Relaxed structures: SnSiGe2

In SnSiGe2, every Si atom was replaced by V, Hf or Pb. Each began in the structure of SnSiGe2, and the atoms and the lattice relaxed within its symmetry.

SnSiGe2 (Pmc21), relaxed in PBEsol (our DFT code):
{"group": "Pmc2_1", "cell": {"a": 4.085, "b": 7.115, "c": 6.763}, "sites": [["Ge", "2a", 0, 0.3161, 0.5171], ["Ge", "2b", 0.5, 0.1472, 0.9817], ["Si", "2b", 0.5, 0.1605, 0.6246], ["Sn", "2a", 0, 0.3281, 0.1266]]}

SnSiGe2 (Pmc21), relaxed in PBEsol+SOC (VASP, second run):
{"group": "Pmc2_1", "cell": {"a": 4.098, "b": 7.137, "c": 6.782}, "sites": [["Ge", "2a", 0, 0.3163, 0.517], ["Ge", "2b", 0.5, 0.1474, 0.9818], ["Si", "2b", 0.5, 0.1605, 0.6246], ["Sn", "2a", 0, 0.3281, 0.1266]]}

SnSiGe2 (Pmc21), relaxed in HISS (our DFT code):
{"group": "Pmc2_1", "cell": {"a": 4.069, "b": 7.083, "c": 6.739}, "sites": [["Ge", "2a", 0, 0.3162, 0.516], ["Ge", "2b", 0.5, 0.1484, 0.9827], ["Si", "2b", 0.5, 0.1604, 0.625], ["Sn", "2a", 0, 0.3286, 0.1263]]}

SnVGe2 (Pmc21), unstable to distortion according to a learned potential, relaxed in r2SCAN (our DFT code):
{"group": "Pmc2_1", "cell": {"a": 2.816, "b": 8.724, "c": 6.634}, "sites": [["Ge", "2a", 0, 0.4309, 0.6182], ["Ge", "2b", 0.5, 0.0625, 0.8869], ["Sn", "2a", 0, 0.2642, 0.1899], ["V", "2b", 0.5, 0.1971, 0.555]]}

SnVGe2 (Pmc21), unstable to distortion according to a learned potential, relaxed in HSE06 (our DFT code):
{"group": "Pmc2_1", "cell": {"a": 2.798, "b": 8.677, "c": 6.625}, "sites": [["Ge", "2a", 0, 0.4302, 0.6222], ["Ge", "2b", 0.5, 0.0621, 0.8835], ["Sn", "2a", 0, 0.2637, 0.1906], ["V", "2b", 0.5, 0.1964, 0.5536]]}

SnVGe2 (Pmc21), unstable to distortion according to a learned potential, relaxed in HISS (our DFT code):
{"group": "Pmc2_1", "cell": {"a": 2.791, "b": 8.599, "c": 6.622}, "sites": [["Ge", "2a", 0, 0.4307, 0.6206], ["Ge", "2b", 0.5, 0.0633, 0.8842], ["Sn", "2a", 0, 0.264, 0.1914], ["V", "2b", 0.5, 0.1963, 0.5538]]}

SnPbGe2 (Pmc21), relaxed in PBEsol+SOC (VASP, second run):
{"group": "Pmc2_1", "cell": {"a": 4.389, "b": 7.622, "c": 7.232}, "sites": [["Ge", "2a", 0, 0.3389, 0.494], ["Ge", "2b", 0.5, 0.1732, 0.0056], ["Pb", "2b", 0.5, 0.1675, 0.6255], ["Sn", "2a", 0, 0.3361, 0.1248]]}

SnPbGe2 (Pmc21), relaxed in HSE06 (our DFT code):
{"group": "Pmc2_1", "cell": {"a": 4.389, "b": 7.611, "c": 7.222}, "sites": [["Ge", "2a", 0, 0.3383, 0.4947], ["Ge", "2b", 0.5, 0.1722, 0.005], ["Pb", "2b", 0.5, 0.1677, 0.6256], ["Sn", "2a", 0, 0.3355, 0.1248]]}

SnPbGe2 (Pmc21), relaxed in HISS (our DFT code):
{"group": "Pmc2_1", "cell": {"a": 4.35, "b": 7.543, "c": 7.171}, "sites": [["Ge", "2a", 0, 0.3382, 0.4947], ["Ge", "2b", 0.5, 0.1718, 0.0046], ["Pb", "2b", 0.5, 0.1677, 0.6258], ["Sn", "2a", 0, 0.3352, 0.125]]}

SnVGe2 (Pmc21), held on the lattice of SnSiGe2, spin-polarized, relaxed in PBEsol (our DFT code):
{"group": "Pmc2_1", "cell": {"a": 4.094, "b": 7.111, "c": 6.751}, "sites": [["Ge", "2a", 0, 0.3402, 0.6002], ["Ge", "2b", 0.5, 0.2579, 0.841], ["Sn", "2a", 0, 0.1114, 0.2642], ["V", "2b", 0.5, 0.0355, 0.5446]]}

SnVGe2 (Pmc21), held on the lattice of SnSiGe2, spin-polarized, relaxed in r2SCAN (our DFT code) (doubtful):
{"group": "Pmc2_1", "cell": {"a": 4.095, "b": 7.121, "c": 6.776}, "sites": [["Ge", "2a", 0, 0.3427, 0.602], ["Ge", "2b", 0.5, 0.2611, 0.8268], ["Sn", "2a", 0, 0.1228, 0.2734], ["V", "2b", 0.5, 0.02, 0.5478]]}

SnVGe2 (Pmc21), held on the lattice of SnSiGe2, spin-polarized, relaxed in HSE06 (our DFT code) (doubtful):
{"group": "Pmc2_1", "cell": {"a": 4.099, "b": 7.122, "c": 6.776}, "sites": [["Ge", "2a", 0, 0.3411, 0.6025], ["Ge", "2b", 0.5, 0.2671, 0.8293], ["Sn", "2a", 0, 0.1233, 0.27], ["V", "2b", 0.5, 0.0222, 0.5483]]}
